Computed properties of TiMoMgC (P63mc)

TiMoMgC was derived from TiVInC (P63mc) by replacing V by Mo, then replacing In by Mg.

Our DFT code relaxed the cell in r2SCAN, with our DFT code's soft PAW datasets, plane waves to 500 eV, Gaussian smearing of 0.1 eV. A copy was also relaxed with the hybrid HSE06 (our DFT code), PBEsol (our DFT code) and the machine-learned potential PET-OMat-S.

Computing times, on virtual CPUs of a shared AMD EPYC server
Method | k-points | One run
r2SCAN (our DFT code) | 14×14×3 | 70 s on 1 CPU
r2SCAN (VASP) | 14×14×3 | not given
PBEsol (our DFT code) | 14×14×3 | 40 s on 1 CPU
r2SCAN+SOC (our DFT code) | 14×14×3 | 2.1 min on 1 CPU
mTASK (VASP) | 14×14×3 | not given
HSE06 (our DFT code) | 11×11×3 | 72 s on 6 CPUs
HISS (our DFT code) | 11×11×3 | 73 s on 6 CPUs
PET-OMat-S | n/a | under 1 s on 1 CPU
PBEsol+DMFT (w2dynamics) | 14×14×4 | not given
One run is the wall time to compute the 8-atom cell from scratch, at fixed geometry with those k-points, plus any analysis of its bands, orbitals and charges, which differs between methods. DMFT's k-points and times are for primitive cells, which can have fewer atoms, and one run covers its bands and all the iterations of its loop.

The formation energy's elemental references include diamond-cubic C. HSE06 tends to make a metal's bands too wide and its moments too large, so a GGA is often nearer to measurement. The density of states is a broadened average over interpolated bands, and can be 20% or more from the value at the Fermi level itself.

The crystal is hexagonal, P63mc (No. 186), with a = 3.046 Å, c = 14.664 Å. Its sites are C 2a (0, 0, 0.4227); Ti 2b (2/3, 1/3, 0.4991); Mo 2b (1/3, 2/3, 0.3419); Mg 2b (2/3, 1/3, 0.1763).

Property | r2SCAN | HSE06 | PBEsol | PET-OMat-S
Formation energy (eV/atom) | −0.342 | −0.333 | −0.325 | −0.282
Volume per atom (Å³) | 14.73 | 14.49 | 14.48 | 14.75
Bulk modulus (GPa) | n/a | n/a | 125 | 106
Density of states at E_F (states/eV per atom) | 0.58 | 0.44 | 0.65 | n/a
Shear modulus (GPa) | n/a | n/a | 81 | 64
Debye temperature from elasticity (K) | n/a | n/a | 536 | 477
Highest phonon at Γ (cm⁻¹) | n/a | 684 | 688 | 657

It has no band gap in r2SCAN, and the states at the Fermi level are mainly Mo d and Ti d. It has none in HSE06 or HISS either. Local-orbital rev-vdW-DF2 in the program CP2K has no result, as it failed a test of convergence. Dynamical mean-field theory (PBEsol+DMFT in w2dynamics; U = 3.2 eV and J = 0.53 eV on Mo d; U = 3.7 eV and J = 0.57 eV on Ti d) describes the paramagnet at 600 K. Such results depend on U and J. The paramagnet is a Fermi liquid. It has a mass enhancement of 1.1 and no large unscreened d moment.

At 0 K, PBEsol finds no imaginary vibration at the zone centre.